Crystal record: YAgSi (P63mc)

YAgSi was modelled from YAgGe (P63mc) by replacing Ge by Si.

How was it computed?
We optimised the atoms and lattice with plane-wave PBEsol in our DFT code, keeping the symmetry. For comparison we relaxed it with the machine-learned potential PET-OMAD-S.

Computing times, on virtual CPUs of a shared AMD EPYC server
Method | k-points | One run
PBEsol (our DFT code) | 10×10×5 | 29 s on 1 CPU
r2SCAN (our DFT code) | 10×10×5 | 52 s on 1 CPU
MS-PBEl (VASP) | 10×10×5 | not given
HSE06 (our DFT code) | 8×8×4 | 1.8 min on 4 CPUs
HSEsol (our DFT code) | 8×8×4 | 68 s on 4 CPUs
PET-OMAD-S | n/a | under 1 s on 1 CPU
One run is the wall time to compute the 6-atom cell from scratch, at fixed geometry with those k-points, plus any analysis of its bands, orbitals and charges, which differs between methods.

The plasma energy is the unscreened one, from the bands' slopes on the Fermi surface, which was sampled on a fine grid of its own, and not on the k-mesh. It is not the plasmon's energy, which is shifted by transitions between bands. Among metals that have been measured, Drude fits to optical data mostly come within 10% of such values for simple and noble metals. They are up to about 40% lower for transition metals and their compounds, and lower still for strongly correlated ones. The mean over directions is a root mean square, and can be far from the value in any one direction: here the values in the basal plane and along c differ by a factor of up to 1.6. The product ρλ of resistivity and mean free path follows from the Fermi surface alone, which was sampled on a fine grid of its own, and not on the k-mesh. It assumes one mean free path λ for all electrons, and gives neither ρ nor λ by itself. The smaller it is, the less resistivity a thin film's or wire's surfaces add. As a guide to real films it is rough: among metals that have been measured, fits to resistivity against thickness match it for some, and are larger for most, at times tenfold. The mean over directions is a harmonic one, and can be far from the value in any one direction: here the values in the basal plane and along c differ by a factor of up to 2.1.

Where are the atoms?
The crystal is hexagonal (P63mc). Its primitive cell in JSON:
{"lattice_angstrom": [[4.3684, 0.0, 0.0], [-2.1842, 3.7831, 0.0], [0.0, 0.0, 7.1779]], "species": ["Si", "Si", "Y", "Y", "Ag", "Ag"], "fractional": [[0.3333, 0.6667, 0.788], [0.6667, 0.3333, 0.288], [0.0, 0.0, 0.9997], [0.0, 0.0, 0.4997], [0.3333, 0.6667, 0.2194], [0.6667, 0.3333, 0.7194]]}

What does the calculation predict?
Method | Formation energy (eV/atom) | Volume per atom (Å³) | Drude plasma energy (mean over directions), in eV | Resistivity times mean free path, ρλ (mean over directions), in 10⁻¹⁶ Ω m²
PBEsol | −0.634 | 19.77 | 1.93 | 63.8
PET-OMAD-S | −0.630 | 19.74 | n/a | n/a

It has no band gap in PBEsol. It has none in HSE06 or HSEsol either. r2SCAN in our DFT code disagrees on the resistivity times mean free path, ρλ (mean over directions), giving 89.9 × 10⁻¹⁶ Ω m².

What is known of its stability?
At 0 K, PBEsol finds no imaginary vibration in a supercell of 192 atoms.